Relaxed structures: SnGeSSe

In SnGeSSe, one Ge atom in 8 (next to 3 S) was replaced by Ga or In. All runs used one cell of 32 atoms, in which the atoms and the lattice relaxed.

SnGeSSe (Pm), relaxed in r2SCAN+rVV10:
{"group": "Pm", "cell": {"a": 4.525, "b": 3.869, "c": 11.081, "beta": 90.22}, "sites": [["Ge", "1a", 0.1379, 0, 0.8773], ["Ge", "1b", 0.8726, 0.5, 0.1154], ["S", "1a", 0.0088, 0, 0.6633], ["S", "1b", 0.4797, 0.5, 0.8546], ["Se", "1a", 0.5017, 0, 0.1365], ["Se", "1b", 0.9796, 0.5, 0.3445], ["Sn", "1a", 0.3957, 0, 0.3808], ["Sn", "1b", 0.6241, 0.5, 0.6275]]}

SnGeSSe (Pm), relaxed in rVV10:
{"group": "Pm", "cell": {"a": 4.514, "b": 3.995, "c": 11.351, "beta": 90.34}, "sites": [["Ge", "1a", 0.1457, 0, 0.8754], ["Ge", "1b", 0.8642, 0.5, 0.1155], ["S", "1a", 0.0253, 0, 0.6611], ["S", "1b", 0.4967, 0.5, 0.8573], ["Se", "1a", 0.4845, 0, 0.1352], ["Se", "1b", 0.9642, 0.5, 0.3454], ["Sn", "1a", 0.3892, 0, 0.3801], ["Sn", "1b", 0.6302, 0.5, 0.63]]}

Ga substituting for Ge (next to 3 S) in SnGeSSe (Pm), 1 in 8, relaxed in r2SCAN+rVV10:
32
Lattice="9.1658 0 -0.0504 4.5829 -7.6851 -0.0252 4.6469 0 -10.9837" pbc="T T T"
Ge 9.868 -5.836 -9.907
Ge 5.285 -1.849 -9.882
Ge 14.351 -5.738 -9.785
Ge 9.768 -1.947 -9.76
Se 11.481 -3.849 -9.555
Se 6.898 -3.836 -9.53
Se 6.99 0 -9.509
Se 11.416 0 -9.532
Se 9.293 -5.774 -7.344
Se 4.71 -1.912 -7.319
Se 13.884 -5.758 -7.239
Se 9.301 -1.928 -7.214
Sn 12.005 -3.829 -6.856
Sn 7.422 -3.856 -6.83
Sn 7.418 0 -6.792
Sn 12.025 0 -6.843
Sn 6.29 -5.782 -4.104
Sn 10.895 -5.75 -4.135
Sn 6.312 -1.935 -4.11
Sn 10.873 -1.903 -4.129
S 4.556 -3.854 -3.711
S 9.139 -3.831 -3.737
S 4.577 0 -3.726
S 9.196 0 -3.555
S 7.042 -5.757 -1.612
S 11.53 -5.716 -1.622
S 6.947 -1.969 -1.596
S 2.459 -1.928 -1.587
Ge 8.548 -3.825 -1.364
Ge 4.009 0 -1.357
Ge 3.965 -3.86 -1.338
Ga 8.378 0 -1.221

Ga substituting for Ge (next to 3 S) in SnGeSSe (Pm), 1 in 8, relaxed in rVV10:
32
Lattice="9.0401 0 0.0294 4.52 -7.9788 0.0147 4.4858 0 -11.2961" pbc="T T T"
Ge 9.651 -6.003 -10.022
Ge 14.163 -5.969 -9.977
Ge 5.131 -1.975 -10.036
Ge 9.643 -2.01 -9.992
Se 6.839 -3.985 -9.768
Se 11.359 -3.994 -9.753
Se 6.85 0 -9.752
Se 11.354 0 -9.78
Se 9.197 -5.989 -7.392
Se 13.727 -5.98 -7.36
Se 4.677 -1.99 -7.406
Se 9.207 -1.998 -7.375
Sn 7.288 -3.994 -6.981
Sn 11.808 -3.985 -6.966
Sn 7.297 0 -6.963
Sn 11.812 0 -6.973
Sn 6.16 -5.997 -4.162
Sn 6.172 -2.008 -4.154
Sn 10.692 -5.971 -4.139
Sn 10.681 -1.982 -4.147
S 4.375 -3.998 -3.84
S 8.895 -3.981 -3.825
S 4.394 0 -3.814
S 8.93 0 -3.766
S 6.78 -5.992 -1.576
S 6.738 -2.069 -1.563
S 2.26 -1.987 -1.591
S 11.258 -5.91 -1.549
Ge 3.845 -3.976 -1.395
Ge 8.365 -4.002 -1.381
Ge 3.846 0 -1.383
Ga 8.221 0 -1.341

In substituting for Ge (next to 3 S) in SnGeSSe (Pm), 1 in 8, relaxed in r2SCAN+rVV10:
32
Lattice="9.1412 0 -0.0341 4.5706 -7.7292 -0.0171 4.6151 0 -11.029" pbc="T T T"
Ge 9.852 -5.865 -9.866
Ge 14.28 -5.756 -9.809
Ge 9.709 -1.973 -9.792
Ge 5.281 -1.864 -9.849
Se 6.876 -3.858 -9.56
Se 11.446 -3.871 -9.577
Se 6.978 0 -9.506
Se 11.338 0 -9.55
Se 9.254 -5.812 -7.337
Se 13.849 -5.783 -7.259
Se 4.683 -1.917 -7.32
Se 9.278 -1.946 -7.242
Sn 11.959 -3.858 -6.863
Sn 7.389 -3.872 -6.846
Sn 7.417 0 -6.776
Sn 11.97 0 -6.847
Sn 10.831 -1.911 -4.158
Sn 6.26 -5.818 -4.14
Sn 10.873 -5.767 -4.126
Sn 6.303 -1.963 -4.109
S 4.527 -3.878 -3.756
S 9.097 -3.851 -3.773
S 4.582 0 -3.744
S 9.146 0 -3.674
S 6.995 -5.831 -1.637
S 11.448 -5.638 -1.617
S 6.878 -2.091 -1.6
S 2.425 -1.898 -1.62
Ge 8.505 -3.89 -1.396
Ge 3.934 -3.839 -1.379
Ge 3.989 0 -1.392
In 8.457 0 -1.063

In substituting for Ge (next to 3 S) in SnGeSSe (Pm), 1 in 8, relaxed in rVV10:
32
Lattice="9.0268 0 0.0209 4.5134 -8.0102 0.0105 4.4897 0 -11.3484" pbc="T T T"
Ge 5.154 -1.98 -10.054
Ge 9.667 -6.03 -10.044
Ge 14.119 -5.982 -10.02
Ge 9.605 -2.028 -10.03
Se 6.839 -4.004 -9.815
Se 11.352 -4.006 -9.805
Se 6.875 0 -9.779
Se 11.293 0 -9.804
Se 9.191 -6.016 -7.431
Se 13.717 -5.997 -7.404
Se 4.677 -1.994 -7.441
Se 9.204 -2.014 -7.415
Sn 7.283 -4.011 -7.02
Sn 11.796 -3.999 -7.01
Sn 2.78 0 -7.02
Sn 7.308 0 -6.975
Sn 6.148 -6.019 -4.218
Sn 6.181 -2.025 -4.16
Sn 10.661 -1.991 -4.207
Sn 10.695 -5.985 -4.149
S 4.366 -4.012 -3.879
S 8.879 -3.998 -3.869
S 8.913 0 -3.905
S 4.409 0 -3.832
S 6.744 -6.053 -1.617
S 11.216 -5.843 -1.567
S 6.702 -2.167 -1.578
S 2.231 -1.957 -1.628
Ge 8.332 -4.051 -1.421
Ge 3.819 -3.96 -1.431
Ge 3.837 0 -1.415
In 8.379 0 -1.212
